Relaxed structures: CdHg3Se4

In CdHg3Se4, a fraction x of the Hg atoms was replaced by Zn. Every composition used one cell of 8 atoms with 3 of these sites, and the atoms and the lattice relaxed.

CdHg3Se4 (I-42m), relaxed in PBEsol (VASP):
{"group": "I-42m", "cell": {"a": 6.131, "c": 12.269}, "sites": [["Cd", "2b", 0, 0, 0.5], ["Hg", "2a", 0, 0, 0], ["Hg", "4d", 0, 0.5, 0.25], ["Se", "8i", 0.2487, 0.2487, 0.6244]]}

CdHg3Se4 (I-42m), relaxed in LDA (GPAW):
{"group": "I-42m", "cell": {"a": 6.055, "c": 12.117}, "sites": [["Cd", "2b", 0, 0, 0.5], ["Hg", "2a", 0, 0, 0], ["Hg", "4d", 0, 0.5, 0.25], ["Se", "8i", 0.2479, 0.2479, 0.624]]}

CdHg3Se4 (I-42m), relaxed in HSEsol (VASP):
{"group": "I-42m", "cell": {"a": 6.096, "c": 12.2}, "sites": [["Cd", "2b", 0, 0, 0.5], ["Hg", "2a", 0, 0, 0], ["Hg", "4d", 0, 0.5, 0.25], ["Se", "8i", 0.2491, 0.2491, 0.6246]]}

CdHg3Se4 (I-42m), relaxed in HSE06 (VASP):
{"group": "I-42m", "cell": {"a": 6.172, "c": 12.355}, "sites": [["Cd", "2b", 0, 0, 0.5], ["Hg", "2a", 0, 0, 0], ["Hg", "4d", 0, 0.5, 0.25], ["Se", "8i", 0.2491, 0.2491, 0.6246]]}

CdZn2HgSe4 (I-4), relaxed in PBEsol (VASP):
{"group": "I-4", "cell": {"a": 5.895, "c": 11.637}, "sites": [["Cd", "2b", 0, 0, 0.5], ["Hg", "2c", 0, 0.5, 0.25], ["Se", "8g", 0.2209, 0.7482, 0.8758], ["Zn", "2a", 0, 0, 0], ["Zn", "2d", 0, 0.5, 0.75]]}

CdZn2HgSe4 (I-4), relaxed in LDA (SIESTA):
{"group": "I-4", "cell": {"a": 5.864, "c": 11.555}, "sites": [["Cd", "2b", 0, 0, 0.5], ["Hg", "2c", 0, 0.5, 0.25], ["Se", "8g", 0.2227, 0.748, 0.8759], ["Zn", "2a", 0, 0, 0], ["Zn", "2d", 0, 0.5, 0.75]]}

CdZn3Se4 (I-42m), relaxed in HSEsol (VASP):
{"group": "I-42m", "cell": {"a": 5.744, "c": 11.457}, "sites": [["Cd", "2b", 0, 0, 0.5], ["Se", "8i", 0.2368, 0.2368, 0.1307], ["Zn", "2a", 0, 0, 0], ["Zn", "4d", 0, 0.5, 0.25]]}
